Relaxed structures: AgCuS

Films of AgCuS with (010) faces were cut to different thicknesses. Each has the bulk's composition, and bare surfaces. The in-plane lattice was held at the bulk's, and all atoms relaxed.

The (010) surface of AgCuS (Cmcm), 6.7 Å film, relaxed in r2SCAN (VASP):
12
Lattice="8.2594 0 0 0 3.9351 0 0 0 19.0175" pbc="T T F"
S 2.318 1.968 6.519
Cu 2.318 0 7.53
Ag 0.273 1.968 7.798
Ag 4.363 1.968 7.798
Cu 6.448 0 8.28
S 6.448 1.968 9.06
S 2.318 0 9.957
Cu 2.318 1.968 10.738
Ag 0.233 0 11.22
Ag 4.402 0 11.22
Cu 6.448 1.968 11.488
S 6.448 0 12.499

The (010) surface of AgCuS (Cmcm), 6.7 Å film, relaxed in PBEsol (VASP):
12
Lattice="8.0462 0 0 0 3.9065 0 0 0 19.0175" pbc="T T F"
S 2.258 1.953 6.499
Cu 2.258 0 7.527
Ag 0.266 1.953 7.818
Ag 4.25 1.953 7.818
Cu 6.281 0 8.297
S 6.281 1.953 9.109
S 2.258 0 9.908
Cu 2.258 1.953 10.72
Ag 0.227 0 11.199
Ag 4.289 0 11.199
Cu 6.281 1.953 11.49
S 6.281 0 12.519

The (010) surface of AgCuS (Cmcm), 10.1 Å film, relaxed in r2SCAN (VASP):
18
Lattice="8.2594 0 0 0 3.9351 0 0 0 22.3799" pbc="T T F"
S 2.318 1.968 6.495
Cu 2.318 0 7.527
Ag 0.299 1.968 7.821
Ag 4.337 1.968 7.821
Cu 6.448 0 8.279
S 6.448 1.968 9.053
S 2.318 0 9.914
Cu 2.318 1.968 10.98
Ag 0.253 0 11.19
Ag 4.383 0 11.19
Cu 6.448 1.968 11.399
S 6.448 0 12.466
S 2.318 1.968 13.327
Cu 2.318 0 14.101
Ag 0.207 1.968 14.559
Ag 4.428 1.968 14.559
Cu 6.448 0 14.853
S 6.448 1.968 15.885

The (010) surface of AgCuS (Cmcm), 10.1 Å film, relaxed in PBEsol (VASP):
18
Lattice="8.0462 0 0 0 3.9065 0 0 0 22.3799" pbc="T T F"
S 2.258 1.953 6.487
Cu 2.258 0 7.534
Ag 0.287 1.953 7.843
Ag 4.229 1.953 7.843
Cu 6.281 0 8.304
S 6.281 1.953 9.107
S 2.258 0 9.88
Cu 2.258 1.953 10.956
Ag 0.246 0 11.19
Ag 4.27 0 11.19
Cu 6.281 1.953 11.424
S 6.281 0 12.499
S 2.258 1.953 13.272
Cu 2.258 0 14.076
Ag 0.206 1.953 14.537
Ag 4.31 1.953 14.537
Cu 6.281 0 14.846
S 6.281 1.953 15.893

The (010) surface of AgCuS (Cmcm), 13.4 Å film, relaxed in r2SCAN (VASP):
24
Lattice="8.2594 0 0 0 3.9351 0 0 0 25.7423" pbc="T T F"
S 2.318 1.968 6.477
Cu 2.318 0 7.512
Ag 0.304 1.968 7.812
Ag 4.332 1.968 7.812
Cu 6.448 0 8.272
S 6.448 1.968 9.042
S 2.318 0 9.89
Cu 2.318 1.968 10.985
Ag 0.279 0 11.211
Ag 4.356 0 11.211
Cu 6.448 1.968 11.365
S 6.448 0 12.448
S 2.318 1.968 13.294
Cu 2.318 0 14.378
Ag 0.227 1.968 14.531
Ag 4.409 1.968 14.531
Cu 6.448 0 14.757
S 6.448 1.968 15.853
S 2.318 0 16.701
Cu 2.318 1.968 17.47
Ag 0.202 0 17.93
Ag 4.433 0 17.93
Cu 6.448 1.968 18.23
S 6.448 0 19.266

The (010) surface of AgCuS (Cmcm), 13.4 Å film, relaxed in PBEsol (VASP):
24
Lattice="8.0462 0 0 0 3.9065 0 0 0 25.7423" pbc="T T F"
S 2.258 1.953 6.483
Cu 2.258 0 7.529
Ag 0.294 1.953 7.854
Ag 4.222 1.953 7.854
Cu 6.281 0 8.312
S 6.281 1.953 9.11
S 2.258 0 9.868
Cu 2.258 1.953 10.959
Ag 0.268 0 11.218
Ag 4.248 0 11.218
Cu 6.281 1.953 11.412
S 6.281 0 12.495
S 2.258 1.953 13.248
Cu 2.258 0 14.33
Ag 0.224 1.953 14.524
Ag 4.292 1.953 14.524
Cu 6.281 0 14.783
S 6.281 1.953 15.874
S 2.258 0 16.632
Cu 2.258 1.953 17.43
Ag 0.199 0 17.888
Ag 4.317 0 17.888
Cu 6.281 1.953 18.214
S 6.281 0 19.259
